Monoclinic InSeO3F from first principles

The starting structure is a calculated one, made by putting other elements into a structure from the Materials Project or the Crystallography Open Database and relaxing it with the learned potential PET-OMat.

The geometry is from HSE06 (our DFT code, 420 eV cutoff) under symmetry constraints. Single-point runs followed with TM (VASP). Values from r2SCAN (our DFT code) and the machine-learned potential SevenNet-0 follow a separate relaxation.

Computing times, on virtual CPUs of a shared AMD EPYC server
Method | k-points | One run
HSE06 (our DFT code) | 6×4×4 | 89 s on 2 CPUs
r2SCAN (our DFT code) | 6×4×4 | 51 s on 1 CPU
TM (VASP) | 6×4×4 | not given
r2SCAN+rVV10 (our DFT code) | 6×4×4 | 51 s on 2 CPUs
HSE03 (our DFT code) | 4×3×3 | 78 s on 1 CPU
SevenNet-0 | n/a | under 1 s on 1 CPU
One run is the wall time to compute the 12-atom cell from scratch, at fixed geometry with those k-points, plus any analysis of its bands, orbitals and charges, which differs between methods. Semilocal runs correct the energies, forces and stresses of HSE03 (our DFT code) for a coarse k-mesh, and a single run's time leaves them out.

TM is Tao and Mo's meta-GGA, which comes from an expansion of the density matrix. TM typically makes a semiconductor's gap 1.0 eV too narrow.

Property | HSE06 | r2SCAN | SevenNet-0 | TM
Band gap (eV) | 4.41 | 3.54 | n/a | 3.08
Formation energy (eV/atom) | −1.429 | −1.555 | −1.431 | n/a
Volume per atom (Å³) | 15.08 | 15.03 | 15.69 | n/a
Harmonic-mean electron mass (m_e) | n/a | 0.582 | n/a | 0.583
Harmonic-mean hole mass (m_e) | n/a | 1.52 | n/a | 1.56
Highest TO phonon at Γ (cm⁻¹) | n/a | n/a | 791 | n/a

In HSE06 the gap is indirect.

At 0 K, PBEsol in our DFT code finds it unstable against strain.

data_InSeO3F
_symmetry_space_group_name_H-M 'P21/m'
_symmetry_Int_Tables_number 11
_cell_length_a 4.25
_cell_length_b 6.765
_cell_length_c 6.326
_cell_angle_alpha 90
_cell_angle_beta 95.65
_cell_angle_gamma 90
loop_
_atom_site_label
_atom_site_fract_x
_atom_site_fract_y
_atom_site_fract_z
O1 0.1107 0.75 0.4727
O2 0.0448 0.0731 0.1784
F1 0.5417 0.75 0.1371
Se1 0.1708 0.25 0.361
In1 0.0441 0.75 0.1284

In has 2 F at 2.11 to 2.14 and 5 O at 2.17 to 2.28 Å; Se has 3 O at 1.67 to 1.71 Å.